Relaxed structures from a DFT study of Cl on O's site in HfSiO4 (I41/amd)

They can include metastable forms and reference structures, such as a clean host or a free molecule. Learned potentials proposed many of the starting structures, and made any amorphous part.

A periodic cell (ClHf16O63Si16, charge -1), relaxed in DD-RSH-CAM:
96
Lattice="6.5812 -6.5812 5.9708 6.5812 6.5812 5.9708 -6.5812 -6.5812 5.9708" pbc="T T T"
O -1.213 -1.791 2.662
O 1.213 -1.792 2.662
Si 0 -1.721 3.725
Hf 3.251 1.653 3.738
O 3.302 -2.861 4.143
O 3.254 -0.443 4.129
O 0 -2.911 4.82
O 0 -0.486 4.778
Hf 0 -5.048 5.207
Si 3.28 -1.648 5.204
O -2.094 -4.957 5.648
O 2.094 -4.956 5.648
O -4.499 -4.918 5.62
O 4.5 -4.919 5.62
O 4.498 1.644 5.634
O 2.092 1.616 5.678
O 2.085 -1.655 6.286
O 4.498 -1.624 6.254
Si -3.314 -4.933 6.714
Si 3.314 -4.933 6.714
Hf 0 -1.699 6.698
Hf 6.581 -1.592 6.673
Si 3.304 1.641 6.725
Hf 6.581 4.707 6.652
O 6.582 -3.663 7.027
O 0 -6.151 7.114
O 0 -3.751 7.134
O 6.582 0.436 7.068
O 6.582 2.758 7.124
Cl 6.583 -6.177 7.352
O -3.341 -6.137 7.792
O 3.341 -6.137 7.792
O -3.322 -3.723 7.782
O 3.322 -3.723 7.782
O 3.281 0.444 7.797
O 3.301 2.844 7.797
Hf -3.307 -8.234 8.2
Hf 3.307 -8.234 8.2
Si 0 -4.952 8.198
Hf 3.315 -1.624 8.197
Si 6.582 1.563 8.214
O -1.22 -8.217 8.613
O 1.22 -8.217 8.614
Si 6.581 -3.918 8.65
O -1.208 -1.67 8.612
O 1.209 -1.67 8.612
O 5.318 -1.406 8.588
O 7.845 -1.406 8.589
O -1.211 -4.962 9.266
O 1.212 -4.962 9.266
O 5.375 1.595 9.277
O 7.788 1.595 9.277
O 5.369 -4.766 9.4
O 7.793 -4.765 9.401
Si 6.581 -1.855 9.606
Si 0 -8.231 9.656
Hf 3.331 -4.928 9.709
Si 0 -1.653 9.675
Hf 3.292 1.635 9.707
Hf 9.871 1.635 9.707
O 3.28 -9.442 10.114
O 3.328 -7.024 10.1
O 3.314 -2.842 10.111
O 9.849 -2.842 10.111
O 3.238 -0.43 10.136
O 9.925 -0.43 10.136
O 0 -9.432 10.716
O 0 -7.03 10.74
O 0 -2.9 10.728
O 6.581 -0.535 10.743
O 0 -0.471 10.762
O 6.581 -2.848 10.994
Hf 0 -11.477 11.144
Si 3.302 -8.229 11.175
Hf 0 -4.981 11.151
Si 3.283 -1.645 11.191
Si 9.88 -1.645 11.191
Hf 6.582 -4.965 11.267
O 4.49 -4.965 11.649
O 2.084 -4.937 11.604
O 2.083 -8.206 12.224
O 4.496 -8.237 12.256
O 2.067 -1.711 12.252
O 11.096 -1.711 12.252
O 4.461 -1.621 12.288
O 8.701 -1.621 12.288
Si 3.278 -4.94 12.695
Hf 6.581 -1.654 12.662
O 6.582 -6.186 13.116
O 6.582 -3.764 13.168
O 3.3 -6.137 13.768
O 3.28 -3.737 13.767
Hf 3.267 -8.205 14.168
Si 6.582 -4.983 14.193
O 5.372 -4.973 15.258
O 7.79 -4.973 15.258

A periodic cell (ClHf16O63Si16, net moment 1 μB), relaxed in DD-RSH-CAM:
96
Lattice="6.5812 -6.5812 5.9708 6.5812 6.5812 5.9708 -6.5812 -6.5812 5.9708" pbc="T T T"
O -1.208 -1.767 2.648
O 1.204 -1.75 2.64
Si 0 -1.674 3.713
Hf 3.32 1.653 3.747
O 3.292 -2.84 4.138
O 3.275 -0.434 4.142
O -0.002 -0.414 4.729
O 0.004 -2.845 4.827
Hf 0 -4.929 5.237
Si 3.287 -1.641 5.219
O -4.443 -4.898 5.621
O 4.437 -4.877 5.615
O 4.506 1.629 5.646
O -2.054 -4.943 5.665
O 2.051 -4.944 5.666
O 2.095 1.629 5.669
O 2.08 -1.642 6.289
O 4.49 -1.626 6.295
Hf 6.589 4.645 6.633
Si -3.281 -4.928 6.717
Si 3.279 -4.924 6.715
Hf 0.002 -1.661 6.703
Hf 6.583 -1.615 6.662
Si 3.303 1.632 6.733
O 0 -6.142 7.131
O 0 -3.731 7.145
O 6.581 0.383 7.149
O 6.584 2.723 7.117
O 6.592 -3.606 7.158
Cl 6.508 -6.184 7.264
O -3.336 -6.134 7.801
O 3.338 -6.132 7.799
O -3.275 -3.729 7.803
O 3.274 -3.728 7.805
O 3.312 0.427 7.801
O 3.304 2.843 7.797
Hf -3.3 -8.236 8.206
Hf 3.303 -8.239 8.205
Si 0.001 -4.943 8.202
Hf 3.292 -1.644 8.211
Si 6.581 1.56 8.241
Si 6.582 -4.511 8.431
O -1.206 -8.207 8.597
O 1.208 -8.207 8.598
O -1.201 -1.672 8.608
O 1.205 -1.673 8.606
O 5.372 -1.649 8.649
O 7.795 -1.645 8.649
O -1.205 -4.961 9.273
O 1.207 -4.962 9.273
O 5.373 1.621 9.294
O 7.789 1.62 9.294
O 5.355 -4.71 9.393
O 7.811 -4.733 9.384
Si 0 -8.202 9.665
Hf 3.264 -4.928 9.717
Si 0.003 -1.689 9.684
Si 6.584 -1.613 9.713
Hf 3.282 1.645 9.725
Hf 9.88 1.646 9.725
O 3.284 -9.424 10.113
O 3.311 -7.017 10.112
O 3.267 -2.855 10.125
O 9.896 -2.856 10.124
O 3.279 -0.446 10.124
O 9.891 -0.445 10.127
O 0.001 -6.991 10.736
O 0.004 -2.956 10.721
O -0.002 -9.349 10.761
O 6.588 -2.813 10.803
O 0.009 -0.565 10.805
O 6.582 -0.416 10.785
Hf 0 -11.471 11.06
Si 3.297 -8.222 11.19
Hf 0.001 -5.004 11.171
Si 3.283 -1.65 11.194
Si 9.885 -1.652 11.194
Hf 6.582 -4.923 11.259
O 2.077 -4.953 11.615
O 4.487 -4.954 11.642
O 2.093 -8.205 12.265
O 4.503 -8.225 12.261
O 2.077 -1.701 12.268
O 11.093 -1.708 12.266
O 4.486 -1.636 12.268
O 8.682 -1.635 12.269
Si 3.278 -4.95 12.704
Hf 6.584 -1.629 12.674
O 6.583 -6.154 13.073
O 6.582 -3.734 13.09
O 3.268 -6.154 13.772
O 3.275 -3.738 13.766
Si 6.581 -4.952 14.147
Hf 3.293 -8.225 14.183
O 5.357 -4.955 15.181
O 7.803 -4.954 15.183
